Tetragonal BaEu2Cu4Si16 from first principles

The starting structure is that of Ba3Rh4Ge16 (I4/mmm), with the Ba on one of its sites replaced by Eu, Ge replaced by Si, and Rh replaced by Cu.

Method
VASP relaxed the atoms and the lattice in PBE+U, with PBE PAW potentials (Si, Cu, Ba_sv_GW, Eu), a 520 eV cutoff, Gaussian smearing of 0.1 eV, U = 6 eV on Eu f and 4×4×4 k-points along the computed cell's own vectors. The spins are collinear and spin–orbit coupling is left out, so no moment has an orbital part. An atom's moment is the part within a sphere round it, so the atoms' moments needn't add up to the cell's. In a test, a search of spin orders like the one below ended with antiparallel spins for three in four known antiferromagnets, and with parallel ones for seven in eight ferromagnets.

Computing times, on virtual CPUs of a shared server
Method | k-points | Work | Runs | Total CPU time
PBE+U (VASP) | 4×4×4 | 1 cell of 23 atoms, relaxed | 3 | 11 h
A total includes any relaxation, mostly from another method's geometry, and further runs for band edges, spin states, other properties or references, whose cells and meshes can differ.

The PBE+U formation energy is against the pure elements, each relaxed by the same method, and has no fitted corrections. In a test on known compounds, such values lay typically 0.05 eV per atom from measured enthalpies, and over 0.18 in one case of ten. It doesn't show whether the crystal is stable against other compounds.

Structure
The crystal is tetragonal, I4/mmm (No. 139), with a = 6.094 Å, c = 22.279 Å. These and the sites are of the conventional cell, and the computed one has 23 atoms.

Element | Site | Position | Spin moment in PBE+U (μB)
Si | 16m | 0.2398, 0.2398, 0.1393 | 0.00
Si | 8j | 0.2176, 1/2, 0 | 0.00
Si | 4e | 0, 0, 0.2014 | −0.01
Si | 4e | 0, 0, 0.3092 | 0.00
Cu | 8g | 0, 1/2, 0.0904 | 0.00
Ba | 2a | 0, 0, 0 | 0.00
Eu | 4d | 0, 1/2, 1/4 | 6.71

Results
Net spin moment of the 23-atom cell: PBE+U gives 14.11 μB
Formation energy: PBE+U gives −0.059 eV/atom
Volume: PBE+U gives 17.99 Å³ per atom

In PBE+U the state given has parallel spins, and no gap or one of under 0.1 eV. Its spins started with sizes of 7 μB on Eu. The crystal was first relaxed from a start with parallel spins, and one other pattern of signs was then tried at that geometry. The first state is the one given. The other had antiparallel spins that cancel, and lay 2 meV per atom of Eu above it. So small a difference leaves the true order open. The relaxation kept the symmetry of the atoms and their starting spins. Any distortions of under 0.02 Å were then averaged out.